Relaxed structures: Mg2VO4

Shear strain was applied to Mg2VO4 between [001] and [110]. The strain is the decrease of the right angle between them, in hundredths of a radian. Indices refer to the conventional cell of the ordered crystal (Fd-3m). Only the atoms relaxed in the strained cells.

Mg2VO4 (Fd-3m), +1.2% shear strain between [001] and [110], spin-polarized, relaxed in LDA (VASP):
{"group": "C2/m", "cell": {"a": 10.036, "b": 5.827, "c": 5.827, "beta": 124.81}, "sites": [["Mg", "2b", 0, 0.5, 0], ["Mg", "2d", 0, 0.5, 0.5], ["Mg", "4e", 0.25, 0.25, 0], ["O", "4i", 0.2488, 0.5, 0.7512], ["O", "4i", 0.249, 0.5, 0.2469], ["O", "8j", 0.0011, 0.2522, 0.7511], ["V", "4i", 0.1251, 0, 0.3765]]}

Mg2VO4 (Fd-3m), +2.4% shear strain between [001] and [110], spin-polarized, relaxed in LDA (VASP):
{"group": "C2/m", "cell": {"a": 9.979, "b": 5.827, "c": 5.828, "beta": 124.35}, "sites": [["Mg", "2b", 0, 0.5, 0], ["Mg", "2d", 0, 0.5, 0.5], ["Mg", "4e", 0.25, 0.25, 0], ["O", "4i", 0.2486, 0.5, 0.7514], ["O", "4i", 0.2492, 0.5, 0.2476], ["O", "8j", 0.0011, 0.2522, 0.7512], ["V", "4i", 0.1249, 0, 0.3775]]}

Mg2VO4 (Fd-3m), +3.6% shear strain between [001] and [110], spin-polarized, relaxed in LDA (VASP):
{"group": "C2/m", "cell": {"a": 9.922, "b": 5.827, "c": 5.828, "beta": 123.88}, "sites": [["Mg", "2b", 0, 0.5, 0], ["Mg", "2d", 0, 0.5, 0.5], ["Mg", "4e", 0.25, 0.25, 0], ["O", "4i", 0.2485, 0.5, 0.7515], ["O", "4i", 0.2492, 0.5, 0.248], ["O", "8j", 0.0011, 0.2521, 0.7512], ["V", "4i", 0.1249, 0, 0.3788]]}
